Relaxed structures: In3B2As4Sb

In In3B2As4Sb, every In atom was replaced by Al or Ga. Each began in the structure of In3B2As4Sb, and the atoms and the lattice relaxed within its symmetry.

In3B2As4Sb (Cm), relaxed in PBEsol (VASP):
{"group": "Cm", "cell": {"a": 21.035, "b": 3.939, "c": 5.627, "beta": 105.21}, "sites": [["As", "2a", 0.097, 0.5, 0.6519], ["As", "2a", 0.2181, 0, 0.265], ["As", "2a", 0.3852, 0, 0.3274], ["As", "2a", 0.4833, 0.5, 0.0373], ["B", "2a", 0.3109, 0, 0.5175], ["B", "2a", 0.3943, 0.5, 0.1334], ["In", "2a", 0.1011, 0, 0.3634], ["In", "2a", 0.2113, 0.5, 0.9642], ["In", "2a", 0.4817, 0, 0.7364], ["Sb", "2a", 0.317, 0.5, 0.7535]]}

Al3B2As4Sb (Cm), relaxed in r2SCAN (VASP):
{"group": "Cm", "cell": {"a": 20.077, "b": 3.812, "c": 5.428, "beta": 105.52}, "sites": [["Al", "2a", 0.1008, 0, 0.364], ["Al", "2a", 0.2036, 0.5, 0.9632], ["Al", "2a", 0.4885, 0, 0.7468], ["As", "2a", 0.0967, 0.5, 0.6291], ["As", "2a", 0.2111, 0, 0.2411], ["As", "2a", 0.3915, 0, 0.3529], ["As", "2a", 0.4901, 0.5, 0.0245], ["B", "2a", 0.308, 0, 0.5184], ["B", "2a", 0.3987, 0.5, 0.1431], ["Sb", "2a", 0.3109, 0.5, 0.767]]}

Al3B2As4Sb (Cm), relaxed in PBEsol (VASP):
{"group": "Cm", "cell": {"a": 20.069, "b": 3.796, "c": 5.421, "beta": 105.49}, "sites": [["Al", "2a", 0.1011, 0, 0.3632], ["Al", "2a", 0.2043, 0.5, 0.9625], ["Al", "2a", 0.4874, 0, 0.7453], ["As", "2a", 0.0964, 0.5, 0.6314], ["As", "2a", 0.212, 0, 0.2439], ["As", "2a", 0.3909, 0, 0.3493], ["As", "2a", 0.4894, 0.5, 0.0261], ["B", "2a", 0.3085, 0, 0.519], ["B", "2a", 0.3982, 0.5, 0.1435], ["Sb", "2a", 0.3117, 0.5, 0.7658]]}

Ga3B2As4Sb (Cm), relaxed in PBEsol (VASP):
{"group": "Cm", "cell": {"a": 19.912, "b": 3.796, "c": 5.401, "beta": 105.52}, "sites": [["As", "2a", 0.0969, 0.5, 0.6304], ["As", "2a", 0.2114, 0, 0.2404], ["As", "2a", 0.3909, 0, 0.3509], ["As", "2a", 0.4897, 0.5, 0.0247], ["B", "2a", 0.3074, 0, 0.519], ["B", "2a", 0.3987, 0.5, 0.1457], ["Ga", "2a", 0.1009, 0, 0.3639], ["Ga", "2a", 0.205, 0.5, 0.9625], ["Ga", "2a", 0.4875, 0, 0.7458], ["Sb", "2a", 0.3115, 0.5, 0.7666]]}

Ga3B2As4Sb (Cm), held on the lattice of In3B2As4Sb, relaxed in r2SCAN (VASP):
{"group": "Cm", "cell": {"a": 21.115, "b": 3.969, "c": 5.65, "beta": 105.21}, "sites": [["As", "2a", 0.0976, 0.5, 0.6322], ["As", "2a", 0.2117, 0, 0.239], ["As", "2a", 0.391, 0, 0.3538], ["As", "2a", 0.4889, 0.5, 0.0231], ["B", "2a", 0.307, 0, 0.5143], ["B", "2a", 0.3988, 0.5, 0.1371], ["Ga", "2a", 0.1005, 0, 0.3712], ["Ga", "2a", 0.2052, 0.5, 0.9654], ["Ga", "2a", 0.4884, 0, 0.7487], ["Sb", "2a", 0.3108, 0.5, 0.7652]]}

Ga3B2As4Sb (Cm), held on the lattice of In3B2As4Sb, relaxed in PBEsol (VASP):
{"group": "Cm", "cell": {"a": 21.035, "b": 3.939, "c": 5.626, "beta": 105.21}, "sites": [["As", "2a", 0.0976, 0.5, 0.6334], ["As", "2a", 0.2123, 0, 0.2413], ["As", "2a", 0.3906, 0, 0.3515], ["As", "2a", 0.4883, 0.5, 0.0239], ["B", "2a", 0.3074, 0, 0.5151], ["B", "2a", 0.3984, 0.5, 0.1385], ["Ga", "2a", 0.1004, 0, 0.3694], ["Ga", "2a", 0.2057, 0.5, 0.9649], ["Ga", "2a", 0.4879, 0, 0.7474], ["Sb", "2a", 0.3115, 0.5, 0.7647]]}
